Sn3C2Ge (I-4m2)

Sn3C2Ge was built from Si3C2Ge (I-4m2; itself made from SiC by substitution) by replacing Si by Sn.

Method
Structure relaxed by PBE in the program VASP. Relaxed separately: the machine-learned potential PET-OMat-S.

Computing times, on virtual CPUs of a shared server
Method | k-points | One run
PBE (VASP) | 9×9×9 | not given
r2SCAN (GPAW) | 9×9×9 | 10 min on 4 CPUs
PET-OMat-S | n/a | under 1 s on 1 CPU
One run is the wall time to compute the 6-atom cell from scratch, at fixed geometry with those k-points, plus any analysis of its bands, orbitals and charges, which differs between methods.

The density of states is a broadened average over interpolated bands, and can be 20% or more from the value at the Fermi level itself. The orbitals' densities at the program's own Fermi level add up to more than the PBE density of states. Two such values in three are over 10% too low, and some by half. The formation energy's elemental references include diamond-cubic C.

Structure
The crystal is tetragonal (I-4m2). Its primitive cell in POSCAR format:
Sn3C2Ge
1.0
3.8463 0 0
0 3.8463 0
1.9231 -1.9231 8.2467
C Sn Ge
2 3 1
Direct
0.322 0.678 0.3561
0.678 0.322 0.6439
0.1038 0.3962 0.7925
0.75 0.75 0.5
0.3962 0.1038 0.2075
0 0 0

Stability
At 0 K, PET-OMat-S finds no imaginary vibration in a supercell of 24 atoms. In PBE it is unstable against its elements.

Properties
Method | Formation energy (eV/atom) | Volume per atom (Å³) | Bulk modulus (GPa) | Density of states at E_F (states/eV per atom)
PBE | 0.713 | 20.33 | n/a | 0.13
PET-OMat-S | 0.689 | 20.39 | 77 | n/a

It has no band gap in PBE, and the states at the Fermi level are mainly Ge p and Sn p.